Relaxed structures: Mn3Pt

A uniaxial stress strained Mn3Pt along [1-100]. Positive strain is tensile. The atoms and the rest of the lattice relaxed, so that the only stress is the imposed one.

Mn3Pt (P63/mmc), +1.5% uniaxial strain along [1-100], relaxed in LDA:
{"group": "Cmcm", "cell": {"a": 5.091, "b": 8.992, "c": 3.952}, "sites": [["Mn", "4c", 0, 0.1495, 0.25], ["Mn", "8g", 0.2282, 0.0747, 0.75], ["Pt", "4c", 0, 0.3313, 0.75]]}

Mn3Pt (P63/mmc), +3% uniaxial strain along [1-100], relaxed in LDA:
{"group": "Cmcm", "cell": {"a": 5.07, "b": 9.125, "c": 3.94}, "sites": [["Mn", "4c", 0, 0.1478, 0.25], ["Mn", "8g", 0.2293, 0.0738, 0.75], ["Pt", "4c", 0, 0.3294, 0.75]]}

Mn3Pt (P63/mmc), +4.5% uniaxial strain along [1-100], relaxed in LDA:
{"group": "Cmcm", "cell": {"a": 5.049, "b": 9.258, "c": 3.927}, "sites": [["Mn", "4c", 0, 0.1459, 0.25], ["Mn", "8g", 0.2303, 0.073, 0.75], ["Pt", "4c", 0, 0.3275, 0.75]]}

Mn3Pt (P63/mmc), +4.5% uniaxial strain along [1-100], other dimensions held, relaxed in LDA:
{"group": "Cmcm", "cell": {"a": 5.115, "b": 9.258, "c": 3.964}, "sites": [["Mn", "4c", 0, 0.1463, 0.25], ["Mn", "8g", 0.2281, 0.0732, 0.75], ["Pt", "4c", 0, 0.329, 0.75]]}
